Relaxed structures: Ta2Nb4AsP5

One point defect at a time was put into Ta2Nb4AsP5: P vacancy (site 2 of 5); Nb vacancy (site 2 of 4). The perfect cell has 36 atoms. Its lattice was held, and the atoms relaxed.

Ta2Nb4AsP5 (Cm), relaxed in r2SCAN (VASP):
{"group": "Cm", "cell": {"a": 11.971, "b": 3.354, "c": 10.05, "beta": 106.22}, "sites": [["As", "2a", 0.0839, 0, 0.6943], ["Nb", "2a", 0.2484, 0.5, 0.0829], ["Nb", "2a", 0.2497, 0.5, 0.4173], ["Nb", "2a", 0.4984, 0, 0.839], ["Nb", "2a", 0.4991, 0, 0.1666], ["P", "2a", 0.082, 0, 0.0295], ["P", "2a", 0.0825, 0, 0.3593], ["P", "2a", 0.3307, 0, 0.2761], ["P", "2a", 0.3319, 0, 0.9458], ["P", "2a", 0.3356, 0, 0.611], ["Ta", "2a", 0.2561, 0.5, 0.7512], ["Ta", "2a", 0.4973, 0, 0.4924]]}

Ta2Nb4AsP5 (Cm), relaxed in PBEsol (VASP):
{"group": "Cm", "cell": {"a": 11.82, "b": 3.341, "c": 9.996, "beta": 106.34}, "sites": [["As", "2a", 0.0832, 0, 0.6943], ["Nb", "2a", 0.2486, 0.5, 0.083], ["Nb", "2a", 0.2502, 0.5, 0.4172], ["Nb", "2a", 0.4985, 0, 0.839], ["Nb", "2a", 0.4994, 0, 0.1668], ["P", "2a", 0.0817, 0, 0.0294], ["P", "2a", 0.0827, 0, 0.3588], ["P", "2a", 0.3303, 0, 0.2756], ["P", "2a", 0.3317, 0, 0.9461], ["P", "2a", 0.3354, 0, 0.6108], ["Ta", "2a", 0.2564, 0.5, 0.7516], ["Ta", "2a", 0.4977, 0, 0.4925]]}

A neutral P vacancy (site 2 of 5) in Ta2Nb4AsP5 (Cm), 36-atom cell, relaxed in r2SCAN (VASP):
35
Lattice="-5.9853 -5.0317 -0.003 5.9853 -5.0317 0.003 -2.8129 0 9.6485" pbc="T T T"
P 0.933 -6.709 0.274
P -5.119 -5.058 0.277
P 0.867 -3.328 0.28
Nb -3.243 -6.709 0.787
Nb 2.731 -5.003 0.81
Nb -3.255 -3.383 0.807
Nb -0.479 -8.387 1.609
Nb -0.479 -5.031 1.609
Nb -0.461 -1.677 1.627
P 3.203 -6.709 2.614
P -2.804 -5.033 2.653
P 3.182 -3.353 2.656
P -0.017 -6.709 3.466
P -6.001 -5.036 3.466
P -0.016 -3.35 3.469
Nb -4.164 -6.709 4.024
Nb 1.824 -5.037 4.026
Nb -4.161 -3.349 4.023
Ta -1.43 -1.677 4.747
Ta -1.415 -8.381 4.752
Ta -1.415 -5.036 4.752
P -3.692 -8.381 5.895
P -3.692 -5.037 5.895
P -3.697 -1.677 5.916
As -0.921 -6.709 6.73
As -6.933 -5.033 6.699
As -0.948 -3.353 6.702
Ta 0.961 -5.01 7.237
Ta -5.025 -3.376 7.234
Ta -5.035 -6.709 7.266
Nb -2.386 -8.388 8.099
Nb -2.386 -5.03 8.099
Nb -2.396 -1.677 8.095
P -4.679 -4.992 9.125
P 1.307 -3.394 9.128

A neutral P vacancy (site 2 of 5) in Ta2Nb4AsP5 (Cm), 36-atom cell, relaxed in PBEsol (VASP):
35
Lattice="-5.9102 -5.0109 0.0094 5.9102 -5.0109 -0.0094 -2.7976 0 9.5966" pbc="T T T"
P 0.917 -6.681 0.272
P -5.053 -5.032 0.288
P 0.857 -3.319 0.278
Nb -3.203 -6.681 0.792
Nb 2.706 -4.992 0.791
Nb -3.205 -3.359 0.8
Nb -0.471 -8.35 1.602
Nb -0.471 -5.012 1.602
Nb -0.46 -1.67 1.612
P 3.15 -6.681 2.594
P -2.779 -5.008 2.637
P 3.131 -3.343 2.627
P -0.024 -6.681 3.441
P -0.021 -3.336 3.441
P -5.931 -5.015 3.45
Nb -4.115 -6.681 4.007
Nb 1.796 -5.017 3.998
Nb -4.114 -3.335 4.007
Ta -1.404 -8.348 4.726
Ta -1.404 -5.014 4.726
Ta -1.415 -1.67 4.722
P -3.663 -8.35 5.866
P -3.663 -5.012 5.866
P -3.665 -1.67 5.884
As -0.935 -6.681 6.688
As -6.868 -5.011 6.677
As -0.957 -3.34 6.668
Ta -4.985 -6.681 7.232
Ta 0.936 -4.999 7.207
Ta -4.974 -3.352 7.216
Nb -2.371 -8.352 8.056
Nb -2.371 -5.01 8.056
Nb -2.389 -1.67 8.057
P -4.641 -4.982 9.084
P 1.269 -3.369 9.075

A neutral Nb vacancy (site 2 of 4) in Ta2Nb4AsP5 (Cm), 36-atom cell, relaxed in r2SCAN (VASP):
35
Lattice="-5.9853 -5.0317 -0.003 5.9853 -5.0317 0.003 -2.8129 0 9.6485" pbc="T T T"
P 0.949 -6.743 0.3
P -5.104 -5.032 0.314
P 0.949 -3.32 0.3
Nb -3.246 -6.704 0.801
Nb -3.246 -3.359 0.801
Nb -0.508 -8.327 1.577
Nb -0.471 -5.032 1.599
Nb -0.508 -1.736 1.577
P 3.148 -6.706 2.677
P -2.789 -5.032 2.672
P 3.148 -3.357 2.677
P -6.018 -5.032 3.422
P -0.013 -6.692 3.464
P -0.013 -3.372 3.464
Nb -4.164 -6.703 4.023
Nb 1.835 -5.032 4.045
Nb -4.164 -3.36 4.023
Ta -1.416 -8.38 4.736
Ta -1.416 -1.683 4.736
Ta -1.416 -5.032 4.761
P -3.661 -8.377 5.902
P -3.673 -5.032 5.894
P -3.661 -1.686 5.902
As -0.949 -6.697 6.715
As -6.942 -5.032 6.691
As -0.949 -3.367 6.715
Ta -5.023 -6.702 7.246
Ta 0.974 -5.032 7.236
Ta -5.023 -3.361 7.246
Nb -2.397 -8.382 8.114
Nb -2.387 -5.032 8.118
Nb -2.397 -1.681 8.114
P 1.273 -6.694 9.095
P -4.669 -5.032 9.122
P 1.273 -3.369 9.095

A neutral Nb vacancy (site 2 of 4) in Ta2Nb4AsP5 (Cm), 36-atom cell, relaxed in PBEsol (VASP):
35
Lattice="-5.9102 -5.0109 0.0094 5.9102 -5.0109 -0.0094 -2.7976 0 9.5966" pbc="T T T"
P 0.962 -6.697 0.303
P -5.044 -5.011 0.326
P 0.962 -3.325 0.303
Nb -3.2 -6.663 0.806
Nb -3.2 -3.358 0.806
Nb -0.499 -8.294 1.57
Nb -0.46 -5.011 1.595
Nb -0.499 -1.728 1.57
P 3.091 -6.658 2.624
P 3.091 -3.364 2.624
P -2.757 -5.011 2.661
P -0.019 -6.666 3.44
P -5.939 -5.011 3.403
P -0.019 -3.355 3.44
Nb -4.113 -6.681 4.003
Nb 1.804 -5.011 4.018
Nb -4.113 -3.341 4.003
Ta -1.406 -8.35 4.705
Ta -1.404 -5.011 4.739
Ta -1.406 -1.671 4.705
P -3.631 -8.343 5.874
P -3.646 -5.011 5.867
P -3.631 -1.679 5.874
As -0.964 -6.678 6.673
As -6.884 -5.011 6.666
As -0.964 -3.343 6.673
Ta -4.977 -6.678 7.221
Ta 0.939 -5.011 7.194
Ta -4.977 -3.344 7.221
Nb -2.384 -8.346 8.078
Nb -2.362 -5.011 8.073
Nb -2.384 -1.675 8.078
P 1.217 -6.651 9.058
P -4.626 -5.011 9.078
P 1.217 -3.37 9.058
